Computed properties of Na8HfO6 (R-3)

This crystal was derived from Li8SnO6 (R-3) by replacing Sn by Hf, then replacing Li by Na.

Structure relaxed by PBEsol in the program VASP. Also run on that structure: the hybrid HSE06 (VASP) and r2SCAN (Quantum ESPRESSO). Relaxed separately: the machine-learned potential SevenNet-0.

Computing times, on virtual CPUs of a shared server
Method | k-points | One run
PBEsol (VASP) | 6×6×6 | not given
r2SCAN (Quantum ESPRESSO) | 6×6×6 | 7.6 min on 16 CPUs
HSE06 (VASP) | 3×3×3 | not given
SevenNet-0 | n/a | under 1 s on 1 CPU
One run is the wall time to compute the 15-atom cell from scratch, at fixed geometry with those k-points, plus any analysis of its bands, orbitals and charges, which differs between methods.

The crystal is trigonal (R-3). Its primitive cell in fractional coordinates:
a, b, c = 6.699, 6.699, 6.699 Å; α, β, γ = 55.73°, 55.73°, 55.73°
Na 0.4955 0.2477 0.9074
Na 0.2477 0.9074 0.4955
Na 0.9074 0.4955 0.2477
Na 0.5045 0.7523 0.0926
Na 0.7523 0.0926 0.5045
Na 0.0926 0.5045 0.7523
Na 0.6582 0.6582 0.6582
Na 0.3418 0.3418 0.3418
O 0.7832 0.3467 0.0866
O 0.6533 0.9134 0.2168
O 0.9134 0.2168 0.6533
O 0.2168 0.6533 0.9134
O 0.3467 0.0866 0.7832
O 0.0866 0.7832 0.3467
Hf 0 0 0

Hf has 6 O at 2.15 Å.

Property | Method and value
Band gap (eV) | PBEsol gives 2.59, HSE06 gives 4.17, r2SCAN gives 3.23
Formation energy (eV/atom) | PBEsol gives −1.769, SevenNet-0 gives −1.749
Volume per atom (Å³) | PBEsol gives 12.77, SevenNet-0 gives 13.14
Bulk modulus (GPa) | SevenNet-0 gives 61
Harmonic-mean electron mass (m_e) | PBEsol gives 0.363

In PBEsol the gap is indirect; the valence edge is mainly O p; the conduction edge is mainly Na s and O s.

At 0 K, SevenNet-0 finds no imaginary vibration at the zone centre.